Relaxed structures: CaIrCoSi2

In CaIrCoSi2, every Ca atom was replaced by Sr or Y. Each began in the structure of CaIrCoSi2, and the atoms and the lattice relaxed within its symmetry.

CaIrCoSi2 (I-4m2), relaxed in AM05 (VASP):
{"group": "I-4m2", "cell": {"a": 3.953, "c": 9.943}, "sites": [["Ca", "2a", 0, 0, 0], ["Co", "2c", 0, 0.5, 0.25], ["Ir", "2d", 0, 0.5, 0.75], ["Si", "4e", 0, 0, 0.3733]]}

CaIrCoSi2 (I-4m2), relaxed in optPBE-vdW (VASP):
{"group": "I-4m2", "cell": {"a": 4.019, "c": 10.042}, "sites": [["Ca", "2a", 0, 0, 0], ["Co", "2c", 0, 0.5, 0.25], ["Ir", "2d", 0, 0.5, 0.75], ["Si", "4e", 0, 0, 0.3731]]}

CaIrCoSi2 (I-4m2), relaxed in LAK (VASP):
{"group": "I-4m2", "cell": {"a": 4.008, "c": 9.962}, "sites": [["Ca", "2a", 0, 0, 0], ["Co", "2c", 0, 0.5, 0.25], ["Ir", "2d", 0, 0.5, 0.75], ["Si", "4e", 0, 0, 0.3728]]}

CaIrCoSi2 (I-4m2), relaxed in HSE06 (our DFT code):
{"group": "I-4m2", "cell": {"a": 3.982, "c": 9.914}, "sites": [["Ca", "2a", 0, 0, 0], ["Co", "2c", 0, 0.5, 0.25], ["Ir", "2d", 0, 0.5, 0.75], ["Si", "4e", 0, 0, 0.3702]]}

CaIrCoSi2 (I-4m2), relaxed in optB88-vdW (SIESTA):
{"group": "I-4m2", "cell": {"a": 4.018, "c": 10.018}, "sites": [["Ca", "2a", 0, 0, 0], ["Co", "2c", 0, 0.5, 0.25], ["Ir", "2d", 0, 0.5, 0.75], ["Si", "4e", 0, 0, 0.3736]]}

SrIrCoSi2 (I-4m2), relaxed in AM05 (VASP):
{"group": "I-4m2", "cell": {"a": 4.008, "c": 10.384}, "sites": [["Co", "2c", 0, 0.5, 0.25], ["Ir", "2d", 0, 0.5, 0.75], ["Si", "4e", 0, 0, 0.3657], ["Sr", "2a", 0, 0, 0]]}

SrIrCoSi2 (I-4m2), relaxed in optPBE-vdW (VASP):
{"group": "I-4m2", "cell": {"a": 4.073, "c": 10.604}, "sites": [["Co", "2c", 0, 0.5, 0.25], ["Ir", "2d", 0, 0.5, 0.75], ["Si", "4e", 0, 0, 0.3638], ["Sr", "2a", 0, 0, 0]]}

SrIrCoSi2 (I-4m2), relaxed in LAK (VASP):
{"group": "I-4m2", "cell": {"a": 4.063, "c": 10.568}, "sites": [["Co", "2c", 0, 0.5, 0.25], ["Ir", "2d", 0, 0.5, 0.75], ["Si", "4e", 0, 0, 0.3626], ["Sr", "2a", 0, 0, 0]]}

SrIrCoSi2 (I-4m2), relaxed in HSE06 (our DFT code):
{"group": "I-4m2", "cell": {"a": 4.024, "c": 10.539}, "sites": [["Co", "2c", 0, 0.5, 0.25], ["Ir", "2d", 0, 0.5, 0.75], ["Si", "4e", 0, 0, 0.3601], ["Sr", "2a", 0, 0, 0]]}

SrIrCoSi2 (I-4m2), relaxed in optB88-vdW (SIESTA):
{"group": "I-4m2", "cell": {"a": 4.077, "c": 10.488}, "sites": [["Co", "2c", 0, 0.5, 0.25], ["Ir", "2d", 0, 0.5, 0.75], ["Si", "4e", 0, 0, 0.3655], ["Sr", "2a", 0, 0, 0]]}

YIrCoSi2 (I-4m2), relaxed in r2SCAN (our DFT code):
{"group": "I-4m2", "cell": {"a": 3.956, "c": 9.904}, "sites": [["Co", "2c", 0, 0.5, 0.25], ["Ir", "2d", 0, 0.5, 0.75], ["Si", "4e", 0, 0, 0.3754], ["Y", "2a", 0, 0, 0]]}

YIrCoSi2 (I-4m2), relaxed in PBEsol (our DFT code):
{"group": "I-4m2", "cell": {"a": 3.93, "c": 9.875}, "sites": [["Co", "2c", 0, 0.5, 0.25], ["Ir", "2d", 0, 0.5, 0.75], ["Si", "4e", 0, 0, 0.3765], ["Y", "2a", 0, 0, 0]]}

YIrCoSi2 (I-4m2), relaxed in AM05 (VASP):
{"group": "I-4m2", "cell": {"a": 3.926, "c": 9.868}, "sites": [["Co", "2c", 0, 0.5, 0.25], ["Ir", "2d", 0, 0.5, 0.75], ["Si", "4e", 0, 0, 0.3768], ["Y", "2a", 0, 0, 0]]}

YIrCoSi2 (I-4m2), relaxed in optPBE-vdW (VASP):
{"group": "I-4m2", "cell": {"a": 3.992, "c": 9.962}, "sites": [["Co", "2c", 0, 0.5, 0.25], ["Ir", "2d", 0, 0.5, 0.75], ["Si", "4e", 0, 0, 0.3768], ["Y", "2a", 0, 0, 0]]}

YIrCoSi2 (I-4m2), relaxed in LAK (VASP):
{"group": "I-4m2", "cell": {"a": 3.984, "c": 9.924}, "sites": [["Co", "2c", 0, 0.5, 0.25], ["Ir", "2d", 0, 0.5, 0.75], ["Si", "4e", 0, 0, 0.3761], ["Y", "2a", 0, 0, 0]]}

YIrCoSi2 (I-4m2), relaxed in HSE06 (our DFT code):
{"group": "I-4m2", "cell": {"a": 3.948, "c": 9.871}, "sites": [["Co", "2c", 0, 0.5, 0.25], ["Ir", "2d", 0, 0.5, 0.75], ["Si", "4e", 0, 0, 0.3745], ["Y", "2a", 0, 0, 0]]}

YIrCoSi2 (I-4m2), relaxed in optB88-vdW (SIESTA):
{"group": "I-4m2", "cell": {"a": 3.993, "c": 9.952}, "sites": [["Co", "2c", 0, 0.5, 0.25], ["Ir", "2d", 0, 0.5, 0.75], ["Si", "4e", 0, 0, 0.3769], ["Y", "2a", 0, 0, 0]]}

YIrCoSi2 (I-4m2), held on the lattice of CaIrCoSi2, relaxed in r2SCAN (our DFT code):
{"group": "I-4m2", "cell": {"a": 3.978, "c": 9.988}, "sites": [["Co", "2c", 0, 0.5, 0.25], ["Ir", "2d", 0, 0.5, 0.75], ["Si", "4e", 0, 0, 0.3747], ["Y", "2a", 0, 0, 0]]}

YIrCoSi2 (I-4m2), held on the lattice of CaIrCoSi2, relaxed in PBEsol (our DFT code):
{"group": "I-4m2", "cell": {"a": 3.954, "c": 9.946}, "sites": [["Co", "2c", 0, 0.5, 0.25], ["Ir", "2d", 0, 0.5, 0.75], ["Si", "4e", 0, 0, 0.3758], ["Y", "2a", 0, 0, 0]]}

YIrCoSi2 (I-4m2), held on the lattice of CaIrCoSi2, relaxed in AM05 (VASP):
{"group": "I-4m2", "cell": {"a": 3.953, "c": 9.943}, "sites": [["Co", "2c", 0, 0.5, 0.25], ["Ir", "2d", 0, 0.5, 0.75], ["Si", "4e", 0, 0, 0.376], ["Y", "2a", 0, 0, 0]]}

YIrCoSi2 (I-4m2), held on the lattice of CaIrCoSi2, relaxed in optPBE-vdW (VASP):
{"group": "I-4m2", "cell": {"a": 4.019, "c": 10.042}, "sites": [["Co", "2c", 0, 0.5, 0.25], ["Ir", "2d", 0, 0.5, 0.75], ["Si", "4e", 0, 0, 0.376], ["Y", "2a", 0, 0, 0]]}

YIrCoSi2 (I-4m2), held on the lattice of CaIrCoSi2, relaxed in LAK (VASP):
{"group": "I-4m2", "cell": {"a": 4.008, "c": 9.962}, "sites": [["Co", "2c", 0, 0.5, 0.25], ["Ir", "2d", 0, 0.5, 0.75], ["Si", "4e", 0, 0, 0.3756], ["Y", "2a", 0, 0, 0]]}

YIrCoSi2 (I-4m2), held on the lattice of CaIrCoSi2, relaxed in HSE06 (our DFT code):
{"group": "I-4m2", "cell": {"a": 3.982, "c": 9.914}, "sites": [["Co", "2c", 0, 0.5, 0.25], ["Ir", "2d", 0, 0.5, 0.75], ["Si", "4e", 0, 0, 0.3737], ["Y", "2a", 0, 0, 0]]}

YIrCoSi2 (I-4m2), held on the lattice of CaIrCoSi2, relaxed in optB88-vdW (SIESTA):
{"group": "I-4m2", "cell": {"a": 4.018, "c": 10.019}, "sites": [["Co", "2c", 0, 0.5, 0.25], ["Ir", "2d", 0, 0.5, 0.75], ["Si", "4e", 0, 0, 0.3762], ["Y", "2a", 0, 0, 0]]}
